Crystal record: Na2PdO2 (Cmc21)

Na2PdO2 was derived from K2PdS2 (Cmc21) by replacing S by O, then replacing K by Na.

Method
We optimised the atoms and lattice with plane-wave r2SCAN in our DFT code, keeping the symmetry. For comparison we relaxed it with the hybrid HSE06 (our DFT code), PBEsol (our DFT code) and the machine-learned potential MACE-MPA-0.

Computing times, on virtual CPUs of a shared AMD EPYC server
Method | k-points | One run
r2SCAN (our DFT code) | 9×9×3 | 66 s on 1 CPU
PBEsol (our DFT code) | 9×9×3 | 45 s on 1 CPU
r2SCAN+D3(BJ)-ATM (our DFT code) | 9×9×3 | 41 s on 1 CPU
HLE17 (VASP) | 9×9×3 | not given
r2SCAN0 (our DFT code) | 5×5×2 | 2.2 min on 1 CPU
HSE06 (our DFT code) | 5×5×2 | 72 s on 1 CPU
MACE-MPA-0 | n/a | under 1 s on 1 CPU
One run is the wall time to compute the 10-atom cell from scratch, at fixed geometry with those k-points, plus any analysis of its bands, orbitals and charges, which differs between methods. Semilocal runs correct the energies, forces and stresses of r2SCAN0 (our DFT code) and HSE06 (our DFT code) for a coarse k-mesh, and a single run's time leaves them out.

The HSE06 k-mesh is coarse, which can put its gap about 0.05 eV off.

Properties
Band gap (eV): r2SCAN gives 1.87, HSE06 gives 3.41, PBEsol gives 1.47
Formation energy (eV/atom): r2SCAN gives −1.228, HSE06 gives −1.142, PBEsol gives −1.101, MACE-MPA-0 gives −1.205
Volume per atom (Å³): r2SCAN gives 12.88, HSE06 gives 12.97, PBEsol gives 12.95, MACE-MPA-0 gives 13.62
Mean static permittivity: PBEsol gives 9.0
Harmonic-mean hole mass (m_e): HSE06 gives 2.43
Mean electronic permittivity: PBEsol gives 4.52

In r2SCAN the gap is indirect; the valence edge is mainly O p and Pd d; the conduction edge is mainly Pd d and O p. r2SCAN0 typically makes a semiconductor's gap 0.7 eV too wide. The hybrid r2SCAN0 in our DFT code disagrees on the band gap, giving 4.51 eV.

Stability
At 0 K, r2SCAN finds a vibration that is very soft or unstable.

Structure
data_Na2PdO2
_symmetry_space_group_name_H-M 'Cmc21'
_symmetry_Int_Tables_number 36
_cell_length_a 3.024
_cell_length_b 10.23
_cell_length_c 8.329
_cell_angle_alpha 90
_cell_angle_beta 90
_cell_angle_gamma 90
loop_
_atom_site_label
_atom_site_fract_x
_atom_site_fract_y
_atom_site_fract_z
O1 0 0.0112 0.7293
O2 0 0.2306 0.5379
Na1 0 0.1028 0.9819
Na2 0 0.6508 0.3002
Pd1 0 0.3782 0.1372